Crystal record: SrCu2GeSSe3 (P1)

This crystal was modelled from SrAg2GeSSe3 (P1) by replacing Ag by Cu.

Method
The geometry is from HSE06 (our DFT code, 420 eV cutoff). Values from r2SCAN (our DFT code) and the machine-learned potential PET-MAD-S 1.6 follow a separate relaxation.

Computing times, on virtual CPUs of a shared AMD EPYC server
Method | k-points | One run
HSE06 (our DFT code) | 3×3×3 | 1.7 min on 1 CPU
r2SCAN (our DFT code) | 6×5×5 | 3.1 min on 1 CPU
SCAN (VASP) | 6×5×5 | not given
r2SCAN0 (VASP) | 3×3×3 | not given
PET-MAD-S 1.6 | n/a | under 1 s on 1 CPU
One run is the wall time to compute the 8-atom cell from scratch, at fixed geometry with those k-points, plus any analysis of its bands, orbitals and charges, which differs between methods. Semilocal runs correct the energies, forces and stresses of HSE06 (our DFT code) for a coarse k-mesh, and a single run's time leaves them out.

An atom moved by 0.8 Å as the cell relaxed, so its bonds may not be those that it was built with. The formation energy's elemental references include the S8 molecule. The HSE06 k-mesh is coarse, which can put its gap about 0.05 eV off.

Properties
Band gap (eV): HSE06 gives 1.70, r2SCAN gives 0.88
Formation energy (eV/atom): HSE06 gives −0.840, r2SCAN gives −0.817, PET-MAD-S 1.6 gives −0.825
Volume per atom (Å³): HSE06 gives 23.73, r2SCAN gives 23.41, PET-MAD-S 1.6 gives 23.22
Bulk modulus (GPa): PET-MAD-S 1.6 gives 38
Harmonic-mean electron mass (m_e): r2SCAN gives 0.435
Harmonic-mean hole mass (m_e): r2SCAN gives 0.94

In HSE06 the gap is direct. r2SCAN0 typically makes a semiconductor's gap 0.7 eV too wide. The hybrid r2SCAN0 in the program VASP disagrees on the band gap, giving 2.67 eV. PBEsol in our DFT code disagrees on the harmonic-mean hole mass, giving 1.25 m_e.

Stability
At 0 K, HSE06 finds no imaginary vibration at the zone centre.

Structure
Triclinic, P1 (No. 1), with a = 6.210 Å, b = 6.258 Å, c = 6.379 Å, α = 107.3°, β = 102.8°, γ = 117.6°
S (0.307, 0.458, 0.186)
Ge (0.688, 0.504, 0.189)
Se (0.750, 0.554, 0.850), (0.648, 0.107, 0.183), (0.078, 0.891, 0.532)
Sr (0.195, 0.498, 0.685)
Cu (0.973, 0.031, 0.066), (0.317, 0.852, 0.296)